Relaxed structures: MgZn3O4

One point defect at a time was put into strained MgZn3O4: O vacancy (next to 1 Mg and 3 Zn); Mg vacancy. The perfect cell has 32 atoms. Its lattice was held, and the atoms relaxed.

MgZn3O4 (Pmm2), under -1% of biaxial strain in the (001) plane, relaxed in PBEsol (VASP):
{"group": "Pmm2", "cell": {"a": 3.203, "b": 6.387, "c": 4.609}, "sites": [["Mg", "1a", 0, 0, 0.0041], ["O", "1c", 0.5, 0, 0.2481], ["O", "1d", 0.5, 0.5, 0.2488], ["O", "2g", 0, 0.248, 0.751], ["Zn", "1b", 0, 0.5, 0.9966], ["Zn", "2h", 0.5, 0.2498, 0.5003]]}

A neutral O vacancy (next to 1 Mg and 3 Zn) in MgZn3O4 (Pmm2), under -1% of biaxial strain in the (001) plane, 32-atom cell, relaxed in PBEsol (VASP):
31
Lattice="0 6.3868 4.6091 0 -6.3868 4.6091 6.4064 0 4.6091" pbc="T T T"
Mg 0 0.046 0.056
Zn 1.611 1.602 2.315
O 0 -1.576 3.446
O 0 1.607 3.468
O 3.219 1.574 3.466
Zn 0 3.369 4.41
Zn 0 -3.181 4.591
Mg 0 0.008 4.633
Mg 3.189 -0.027 4.636
O 1.551 3.201 5.703
O 1.599 -3.18 5.766
O 1.585 -0.054 5.792
O 4.801 -0.006 5.754
Zn 4.778 -1.618 6.912
Zn 1.595 1.6 6.884
Zn 4.795 1.602 6.925
Zn 1.629 4.769 6.912
Zn 1.403 -1.632 7.028
O 3.141 -1.595 8.043
O 3.265 4.791 8.043
O 0 1.579 8.066
O 3.187 1.574 8.075
Zn 3.202 -3.192 9.208
Mg 3.218 -0.027 9.245
Zn 3.204 3.195 9.208
O 4.856 3.201 10.312
O 4.807 -3.18 10.375
O 4.821 -0.054 10.401
O 1.606 -0.006 10.364
Zn 4.812 1.6 11.493
Zn 5.003 -1.632 11.637

A neutral Mg vacancy in MgZn3O4 (Pmm2), under -1% of biaxial strain in the (001) plane, 32-atom cell, spin-polarized, relaxed in PBEsol (VASP):
{"group": "Fmm2", "cell": {"a": 12.774, "b": 12.813, "c": 9.218}, "sites": [["Mg", "4a", 0, 0, 0.4976], ["Mg", "8c", 0, 0.2455, 0.0007], ["O", "8c", 0, 0.1269, 0.3791], ["O", "8c", 0, 0.1346, 0.8592], ["O", "8d", 0.1263, 0, 0.6207], ["O", "8d", 0.1343, 0, 0.1392], ["O", "16e", 0.1257, 0.2494, 0.1251], ["O", "16e", 0.2495, 0.1254, 0.8758], ["Zn", "8b", 0.25, 0.25, 0.0013], ["Zn", "8d", 0.2445, 0, 0.0003], ["Zn", "16e", 0.1231, 0.1252, 0.2511], ["Zn", "16e", 0.1248, 0.1229, 0.749]]}
